Relaxed structures: GaAl4BAs6

In GaAl4BAs6, a fraction x of the Al atoms was replaced by In. Every composition used one cell of 12 atoms with 4 of these sites, and the atoms and the lattice relaxed.

GaAl4BAs6 (Cm), relaxed in GAM (VASP):
{"group": "Cm", "cell": {"a": 20.691, "b": 3.949, "c": 6.533, "beta": 90.09}, "sites": [["Al", "2a", 0.06, 0.5, 0.0078], ["Al", "2a", 0.2176, 0, 0.0009], ["Al", "2a", 0.3901, 0.5, 0.995], ["Al", "2a", 0.4491, 0, 0.4994], ["As", "2a", 0.0671, 0.5, 0.6134], ["As", "2a", 0.1111, 0, 0.1713], ["As", "2a", 0.208, 0, 0.6171], ["As", "2a", 0.2776, 0.5, 0.112], ["As", "2a", 0.3881, 0.5, 0.6192], ["As", "2a", 0.4469, 0, 0.1208], ["B", "2a", 0.113, 0, 0.5008], ["Ga", "2a", 0.2713, 0.5, 0.4924]]}

GaAl4BAs6 (Cm), relaxed in r2SCAN+D3(BJ) (our DFT code):
{"group": "Cm", "cell": {"a": 20.277, "b": 3.874, "c": 6.408, "beta": 90.08}, "sites": [["Al", "2a", 0.0602, 0.5, 0.0055], ["Al", "2a", 0.218, 0, 0.0007], ["Al", "2a", 0.3898, 0.5, 0.9949], ["Al", "2a", 0.4487, 0, 0.499], ["As", "2a", 0.0666, 0.5, 0.6146], ["As", "2a", 0.1111, 0, 0.1691], ["As", "2a", 0.2095, 0, 0.6171], ["As", "2a", 0.2777, 0.5, 0.1161], ["As", "2a", 0.3869, 0.5, 0.6181], ["As", "2a", 0.4471, 0, 0.1202], ["B", "2a", 0.1131, 0, 0.5009], ["Ga", "2a", 0.2716, 0.5, 0.4939]]}

GaAl4BAs6 (Cm), relaxed in r2SCANh+SOC (our DFT code):
{"group": "Cm", "cell": {"a": 20.342, "b": 3.881, "c": 6.426, "beta": 90.08}, "sites": [["Al", "2a", 0.0514, 0.5, 0.5011], ["Al", "2a", 0.1102, 0, 0.0051], ["Al", "2a", 0.282, 0.5, 0.9993], ["Al", "2a", 0.4399, 0, 0.9942], ["As", "2a", 0.053, 0.5, 0.8799], ["As", "2a", 0.1132, 0, 0.3819], ["As", "2a", 0.2223, 0, 0.8837], ["As", "2a", 0.2905, 0.5, 0.383], ["As", "2a", 0.3888, 0.5, 0.8308], ["As", "2a", 0.4334, 0, 0.3856], ["B", "2a", 0.3868, 0.5, 0.499], ["Ga", "2a", 0.2285, 0, 0.5062]]}

GaAl4BAs6 (Cm), relaxed in HSE06 (our DFT code):
{"group": "Cm", "cell": {"a": 20.399, "b": 3.887, "c": 6.435, "beta": 90.07}, "sites": [["Al", "2a", 0.0603, 0.5, 0.0058], ["Al", "2a", 0.2178, 0, 0.0008], ["Al", "2a", 0.3899, 0.5, 0.9948], ["Al", "2a", 0.4489, 0, 0.4992], ["As", "2a", 0.0669, 0.5, 0.6137], ["As", "2a", 0.1111, 0, 0.1705], ["As", "2a", 0.2089, 0, 0.6169], ["As", "2a", 0.2777, 0.5, 0.1155], ["As", "2a", 0.3869, 0.5, 0.6177], ["As", "2a", 0.4473, 0, 0.1198], ["B", "2a", 0.1129, 0, 0.5014], ["Ga", "2a", 0.2713, 0.5, 0.4939]]}

GaAl3InBAs6 (Cm), relaxed in PBEsol (our DFT code):
{"group": "Cm", "cell": {"a": 20.629, "b": 3.929, "c": 6.496, "beta": 90.15}, "sites": [["Al", "2a", 0.0641, 0.5, 0.0053], ["Al", "2a", 0.2152, 0, 0.002], ["Al", "2a", 0.45, 0, 0.5006], ["As", "2a", 0.0681, 0.5, 0.6159], ["As", "2a", 0.1109, 0, 0.1752], ["As", "2a", 0.2081, 0, 0.6197], ["As", "2a", 0.2718, 0.5, 0.1199], ["As", "2a", 0.3855, 0.5, 0.5951], ["As", "2a", 0.4547, 0, 0.1282], ["B", "2a", 0.1133, 0, 0.5027], ["Ga", "2a", 0.2687, 0.5, 0.4943], ["In", "2a", 0.3894, 0.5, 0.9912]]}

GaAl3InBAs6 (Cm), relaxed in GAM (VASP):
{"group": "Cm", "cell": {"a": 21.058, "b": 4.009, "c": 6.624, "beta": 90.15}, "sites": [["Al", "2a", 0.0496, 0.5, 0.5015], ["Al", "2a", 0.2852, 0.5, 0.9979], ["Al", "2a", 0.4367, 0, 0.9896], ["As", "2a", 0.0456, 0.5, 0.8705], ["As", "2a", 0.1126, 0, 0.4044], ["As", "2a", 0.2289, 0, 0.8844], ["As", "2a", 0.2926, 0.5, 0.3801], ["As", "2a", 0.3888, 0.5, 0.8246], ["As", "2a", 0.4321, 0, 0.3827], ["B", "2a", 0.3863, 0.5, 0.4973], ["Ga", "2a", 0.2312, 0, 0.5084], ["In", "2a", 0.1103, 0, 0.0086]]}

GaAl3InBAs6 (Cm), relaxed in r2SCAN+D3(BJ) (our DFT code):
{"group": "Cm", "cell": {"a": 20.583, "b": 3.922, "c": 6.484, "beta": 90.19}, "sites": [["Al", "2a", 0.0635, 0.5, 0.0062], ["Al", "2a", 0.2155, 0, 0.0016], ["Al", "2a", 0.4499, 0, 0.4997], ["As", "2a", 0.0673, 0.5, 0.6174], ["As", "2a", 0.1111, 0, 0.1723], ["As", "2a", 0.2089, 0, 0.6199], ["As", "2a", 0.2715, 0.5, 0.1204], ["As", "2a", 0.386, 0.5, 0.5956], ["As", "2a", 0.4544, 0, 0.1288], ["B", "2a", 0.1136, 0, 0.502], ["Ga", "2a", 0.2693, 0.5, 0.4944], ["In", "2a", 0.3891, 0.5, 0.9916]]}

GaAl3InBAs6 (Cm), relaxed in r2SCANh+SOC (our DFT code):
{"group": "Cm", "cell": {"a": 20.646, "b": 3.929, "c": 6.502, "beta": 90.18}, "sites": [["Al", "2a", 0.0633, 0.5, 0.0067], ["Al", "2a", 0.2155, 0, 0.0017], ["Al", "2a", 0.4498, 0, 0.4993], ["As", "2a", 0.0673, 0.5, 0.6172], ["As", "2a", 0.1112, 0, 0.1723], ["As", "2a", 0.2089, 0, 0.6196], ["As", "2a", 0.2716, 0.5, 0.1203], ["As", "2a", 0.386, 0.5, 0.5963], ["As", "2a", 0.4542, 0, 0.1285], ["B", "2a", 0.1136, 0, 0.5021], ["Ga", "2a", 0.2694, 0.5, 0.4942], ["In", "2a", 0.3891, 0.5, 0.9917]]}

GaAl3InBAs6 (Cm), relaxed in HSE06 (our DFT code):
{"group": "Cm", "cell": {"a": 20.704, "b": 3.935, "c": 6.512, "beta": 90.16}, "sites": [["Al", "2a", 0.0636, 0.5, 0.0066], ["Al", "2a", 0.2153, 0, 0.0018], ["Al", "2a", 0.45, 0, 0.4995], ["As", "2a", 0.0676, 0.5, 0.6165], ["As", "2a", 0.1112, 0, 0.1736], ["As", "2a", 0.2083, 0, 0.6196], ["As", "2a", 0.2717, 0.5, 0.1195], ["As", "2a", 0.3861, 0.5, 0.596], ["As", "2a", 0.4544, 0, 0.1282], ["B", "2a", 0.1134, 0, 0.5026], ["Ga", "2a", 0.2692, 0.5, 0.4942], ["In", "2a", 0.3892, 0.5, 0.9917]]}

GaAl2In2BAs6 (Cm), relaxed in r2SCAN (our DFT code):
{"group": "Cm", "cell": {"a": 20.935, "b": 3.977, "c": 6.586, "beta": 90.09}, "sites": [["Al", "2a", 0.0601, 0.5, 0.0103], ["Al", "2a", 0.3909, 0.5, 0.9937], ["As", "2a", 0.0717, 0.5, 0.6231], ["As", "2a", 0.106, 0, 0.1774], ["As", "2a", 0.2091, 0, 0.5992], ["As", "2a", 0.2837, 0.5, 0.1275], ["As", "2a", 0.3795, 0.5, 0.6282], ["As", "2a", 0.4479, 0, 0.1008], ["B", "2a", 0.1143, 0, 0.5016], ["Ga", "2a", 0.2699, 0.5, 0.4915], ["In", "2a", 0.2175, 0, 0.997], ["In", "2a", 0.4493, 0, 0.4997]]}

GaAl2In2BAs6 (Cm), relaxed in PBEsol (our DFT code):
{"group": "Cm", "cell": {"a": 20.874, "b": 3.963, "c": 6.563, "beta": 90.02}, "sites": [["Al", "2a", 0.0609, 0.5, 0.0088], ["Al", "2a", 0.3912, 0.5, 0.9936], ["As", "2a", 0.0723, 0.5, 0.6212], ["As", "2a", 0.1059, 0, 0.1797], ["As", "2a", 0.2084, 0, 0.5998], ["As", "2a", 0.2836, 0.5, 0.1272], ["As", "2a", 0.3794, 0.5, 0.627], ["As", "2a", 0.4485, 0, 0.1008], ["B", "2a", 0.1138, 0, 0.5023], ["Ga", "2a", 0.2694, 0.5, 0.492], ["In", "2a", 0.2171, 0, 0.9975], ["In", "2a", 0.4496, 0, 0.5]]}

GaAl2In2BAs6 (Cm), relaxed in GAM (VASP):
{"group": "Cm", "cell": {"a": 21.359, "b": 4.057, "c": 6.712, "beta": 90.1}, "sites": [["Al", "2a", 0.1085, 0, 0.0074], ["Al", "2a", 0.4401, 0, 0.9864], ["As", "2a", 0.0521, 0.5, 0.8995], ["As", "2a", 0.12, 0, 0.3705], ["As", "2a", 0.2155, 0, 0.8762], ["As", "2a", 0.2925, 0.5, 0.4017], ["As", "2a", 0.3939, 0.5, 0.8197], ["As", "2a", 0.4278, 0, 0.3776], ["B", "2a", 0.3859, 0.5, 0.4987], ["Ga", "2a", 0.2306, 0, 0.5107], ["In", "2a", 0.051, 0.5, 0.4995], ["In", "2a", 0.2822, 0.5, 0.0021]]}

GaAl2In2BAs6 (Cm), relaxed in r2SCAN+D3(BJ) (our DFT code):
{"group": "Cm", "cell": {"a": 20.843, "b": 3.956, "c": 6.556, "beta": 90.07}, "sites": [["Al", "2a", 0.0602, 0.5, 0.0098], ["Al", "2a", 0.391, 0.5, 0.9938], ["As", "2a", 0.0717, 0.5, 0.6233], ["As", "2a", 0.1059, 0, 0.1775], ["As", "2a", 0.2091, 0, 0.5991], ["As", "2a", 0.2838, 0.5, 0.1276], ["As", "2a", 0.3794, 0.5, 0.6282], ["As", "2a", 0.4481, 0, 0.1007], ["B", "2a", 0.1141, 0, 0.5018], ["Ga", "2a", 0.2699, 0.5, 0.4916], ["In", "2a", 0.2174, 0, 0.9968], ["In", "2a", 0.4494, 0, 0.4997]]}

GaAl2In2BAs6 (Cm), relaxed in r2SCANh+SOC (our DFT code):
{"group": "Cm", "cell": {"a": 20.899, "b": 3.963, "c": 6.573, "beta": 90.09}, "sites": [["Al", "2a", 0.0601, 0.5, 0.0102], ["Al", "2a", 0.3908, 0.5, 0.9938], ["As", "2a", 0.0715, 0.5, 0.6228], ["As", "2a", 0.1062, 0, 0.1772], ["As", "2a", 0.2091, 0, 0.5995], ["As", "2a", 0.2837, 0.5, 0.1275], ["As", "2a", 0.3796, 0.5, 0.628], ["As", "2a", 0.448, 0, 0.1012], ["B", "2a", 0.1142, 0, 0.5018], ["Ga", "2a", 0.27, 0.5, 0.4916], ["In", "2a", 0.2175, 0, 0.9969], ["In", "2a", 0.4492, 0, 0.4995]]}

GaAl2In2BAs6 (Cm), relaxed in HSE06 (our DFT code):
{"group": "Cm", "cell": {"a": 20.961, "b": 3.97, "c": 6.583, "beta": 90.07}, "sites": [["Al", "2a", 0.0603, 0.5, 0.0102], ["Al", "2a", 0.391, 0.5, 0.9936], ["As", "2a", 0.0717, 0.5, 0.622], ["As", "2a", 0.1063, 0, 0.1783], ["As", "2a", 0.2086, 0, 0.5997], ["As", "2a", 0.2837, 0.5, 0.1268], ["As", "2a", 0.3797, 0.5, 0.6276], ["As", "2a", 0.4482, 0, 0.101], ["B", "2a", 0.114, 0, 0.5023], ["Ga", "2a", 0.2698, 0.5, 0.4918], ["In", "2a", 0.2174, 0, 0.9972], ["In", "2a", 0.4493, 0, 0.4996]]}

GaAlIn3BAs6 (Cm), relaxed in PBEsol (our DFT code):
{"group": "Cm", "cell": {"a": 21.06, "b": 4.012, "c": 6.674, "beta": 90.03}, "sites": [["Al", "2a", 0.3884, 0.5, 0.006], ["As", "2a", 0.0725, 0.5, 0.3973], ["As", "2a", 0.1113, 0, 0.8132], ["As", "2a", 0.2095, 0, 0.3958], ["As", "2a", 0.2828, 0.5, 0.8679], ["As", "2a", 0.3798, 0.5, 0.3697], ["As", "2a", 0.4418, 0, 0.8931], ["B", "2a", 0.1162, 0, 0.4999], ["Ga", "2a", 0.2701, 0.5, 0.5052], ["In", "2a", 0.06, 0.5, 0.9997], ["In", "2a", 0.2193, 0, 0.0015], ["In", "2a", 0.4483, 0, 0.5008]]}

GaAlIn3BAs6 (Cm), relaxed in GAM (VASP):
{"group": "Cm", "cell": {"a": 21.615, "b": 4.121, "c": 6.843, "beta": 90.1}, "sites": [["Al", "2a", 0.1121, 0, 0.0061], ["As", "2a", 0.0595, 0.5, 0.8948], ["As", "2a", 0.1193, 0, 0.3668], ["As", "2a", 0.2168, 0, 0.8705], ["As", "2a", 0.2912, 0.5, 0.3968], ["As", "2a", 0.3883, 0.5, 0.8118], ["As", "2a", 0.427, 0, 0.3977], ["B", "2a", 0.3829, 0.5, 0.5025], ["Ga", "2a", 0.2297, 0, 0.5059], ["In", "2a", 0.0523, 0.5, 0.5019], ["In", "2a", 0.2803, 0.5, 0.9996], ["In", "2a", 0.4407, 0, 0.9956]]}

GaAlIn3BAs6 (Cm), relaxed in r2SCAN+D3(BJ) (our DFT code):
{"group": "Cm", "cell": {"a": 21.025, "b": 4.008, "c": 6.669, "beta": 90.02}, "sites": [["Al", "2a", 0.3881, 0.5, 0.9947], ["As", "2a", 0.0719, 0.5, 0.6039], ["As", "2a", 0.1115, 0, 0.1851], ["As", "2a", 0.2103, 0, 0.6036], ["As", "2a", 0.2829, 0.5, 0.1326], ["As", "2a", 0.3798, 0.5, 0.6319], ["As", "2a", 0.4413, 0, 0.1069], ["B", "2a", 0.1166, 0, 0.499], ["Ga", "2a", 0.2705, 0.5, 0.4944], ["In", "2a", 0.0596, 0.5, 0.001], ["In", "2a", 0.2197, 0, 0.9978], ["In", "2a", 0.4479, 0, 0.499]]}

GaAlIn3BAs6 (Cm), relaxed in r2SCANh+SOC (our DFT code):
{"group": "Cm", "cell": {"a": 21.088, "b": 4.013, "c": 6.681, "beta": 90.05}, "sites": [["Al", "2a", 0.3881, 0.5, 0.9948], ["As", "2a", 0.0717, 0.5, 0.6042], ["As", "2a", 0.1117, 0, 0.1846], ["As", "2a", 0.2102, 0, 0.6038], ["As", "2a", 0.2828, 0.5, 0.1321], ["As", "2a", 0.3799, 0.5, 0.6316], ["As", "2a", 0.4414, 0, 0.1072], ["B", "2a", 0.1166, 0, 0.499], ["Ga", "2a", 0.2706, 0.5, 0.4941], ["In", "2a", 0.0595, 0.5, 0.0017], ["In", "2a", 0.2197, 0, 0.9981], ["In", "2a", 0.4478, 0, 0.4988]]}

GaAlIn3BAs6 (Cm), relaxed in HSE06 (our DFT code):
{"group": "Cm", "cell": {"a": 21.156, "b": 4.021, "c": 6.693, "beta": 90.04}, "sites": [["Al", "2a", 0.3882, 0.5, 0.9946], ["As", "2a", 0.0719, 0.5, 0.6037], ["As", "2a", 0.1118, 0, 0.1853], ["As", "2a", 0.2097, 0, 0.6038], ["As", "2a", 0.2829, 0.5, 0.1314], ["As", "2a", 0.3801, 0.5, 0.6312], ["As", "2a", 0.4416, 0, 0.1069], ["B", "2a", 0.1163, 0, 0.4995], ["Ga", "2a", 0.2703, 0.5, 0.4942], ["In", "2a", 0.0597, 0.5, 0.0021], ["In", "2a", 0.2196, 0, 0.9983], ["In", "2a", 0.4479, 0, 0.4989]]}

GaIn4BAs6 (Cm), relaxed in r2SCAN (our DFT code):
{"group": "Cm", "cell": {"a": 21.429, "b": 4.094, "c": 6.778, "beta": 90.07}, "sites": [["As", "2a", 0.0729, 0.5, 0.6069], ["As", "2a", 0.1109, 0, 0.1893], ["As", "2a", 0.2097, 0, 0.6064], ["As", "2a", 0.2763, 0.5, 0.1348], ["As", "2a", 0.3793, 0.5, 0.6096], ["As", "2a", 0.4482, 0, 0.1154], ["B", "2a", 0.1174, 0, 0.5], ["Ga", "2a", 0.2683, 0.5, 0.4937], ["In", "2a", 0.0631, 0.5, 0.0023], ["In", "2a", 0.2168, 0, 0.9994], ["In", "2a", 0.3877, 0.5, 0.9915], ["In", "2a", 0.4493, 0, 0.5009]]}

GaIn4BAs6 (Cm), relaxed in PBEsol (our DFT code):
{"group": "Cm", "cell": {"a": 21.332, "b": 4.074, "c": 6.75, "beta": 90.0}, "sites": [["As", "2a", 0.0736, 0.5, 0.3948], ["As", "2a", 0.1104, 0, 0.8087], ["As", "2a", 0.2091, 0, 0.3929], ["As", "2a", 0.2764, 0.5, 0.8653], ["As", "2a", 0.3793, 0.5, 0.3916], ["As", "2a", 0.4486, 0, 0.885], ["B", "2a", 0.1168, 0, 0.4986], ["Ga", "2a", 0.2678, 0.5, 0.5054], ["In", "2a", 0.0637, 0.5, 0.9994], ["In", "2a", 0.2164, 0, 0.0001], ["In", "2a", 0.3879, 0.5, 0.0094], ["In", "2a", 0.4498, 0, 0.4988]]}

GaIn4BAs6 (Cm), relaxed in GAM (VASP):
{"group": "Cm", "cell": {"a": 21.976, "b": 4.199, "c": 6.939, "beta": 90.13}, "sites": [["As", "2a", 0.074, 0.5, 0.6059], ["As", "2a", 0.1112, 0, 0.1935], ["As", "2a", 0.208, 0, 0.6065], ["As", "2a", 0.2766, 0.5, 0.1321], ["As", "2a", 0.3799, 0.5, 0.6092], ["As", "2a", 0.4477, 0, 0.1133], ["B", "2a", 0.118, 0, 0.4993], ["Ga", "2a", 0.2677, 0.5, 0.4929], ["In", "2a", 0.063, 0.5, 0.0067], ["In", "2a", 0.2168, 0, 0.0026], ["In", "2a", 0.388, 0.5, 0.9899], ["In", "2a", 0.4491, 0, 0.4981]]}

GaIn4BAs6 (Cm), relaxed in r2SCAN+D3(BJ) (our DFT code):
{"group": "Cm", "cell": {"a": 21.321, "b": 4.071, "c": 6.747, "beta": 90.04}, "sites": [["As", "2a", 0.0729, 0.5, 0.6068], ["As", "2a", 0.1109, 0, 0.1894], ["As", "2a", 0.2097, 0, 0.6064], ["As", "2a", 0.2764, 0.5, 0.1352], ["As", "2a", 0.3792, 0.5, 0.6094], ["As", "2a", 0.4484, 0, 0.1155], ["B", "2a", 0.1172, 0, 0.5003], ["Ga", "2a", 0.2682, 0.5, 0.494], ["In", "2a", 0.0633, 0.5, 0.0016], ["In", "2a", 0.2168, 0, 0.9989], ["In", "2a", 0.3878, 0.5, 0.9913], ["In", "2a", 0.4494, 0, 0.5011]]}

GaIn4BAs6 (Cm), relaxed in r2SCANh+SOC (our DFT code):
{"group": "Cm", "cell": {"a": 21.381, "b": 4.076, "c": 6.756, "beta": 90.07}, "sites": [["As", "2a", 0.0725, 0.5, 0.607], ["As", "2a", 0.1112, 0, 0.1884], ["As", "2a", 0.2097, 0, 0.6065], ["As", "2a", 0.2765, 0.5, 0.1347], ["As", "2a", 0.3793, 0.5, 0.61], ["As", "2a", 0.4483, 0, 0.1154], ["B", "2a", 0.1173, 0, 0.5], ["Ga", "2a", 0.2683, 0.5, 0.4937], ["In", "2a", 0.063, 0.5, 0.0026], ["In", "2a", 0.217, 0, 0.9992], ["In", "2a", 0.3878, 0.5, 0.9919], ["In", "2a", 0.4491, 0, 0.5006]]}

GaIn4BAs6 (Cm), relaxed in HSE06 (our DFT code):
{"group": "Cm", "cell": {"a": 21.443, "b": 4.086, "c": 6.768, "beta": 90.07}, "sites": [["As", "2a", 0.0516, 0.5, 0.885], ["As", "2a", 0.1206, 0, 0.3903], ["As", "2a", 0.2234, 0, 0.8662], ["As", "2a", 0.2909, 0.5, 0.3935], ["As", "2a", 0.3888, 0.5, 0.8109], ["As", "2a", 0.4273, 0, 0.3935], ["B", "2a", 0.383, 0.5, 0.4995], ["Ga", "2a", 0.232, 0, 0.5063], ["In", "2a", 0.0509, 0.5, 0.4995], ["In", "2a", 0.112, 0, 0.0081], ["In", "2a", 0.283, 0.5, 0.0003], ["In", "2a", 0.4367, 0, 0.9969]]}
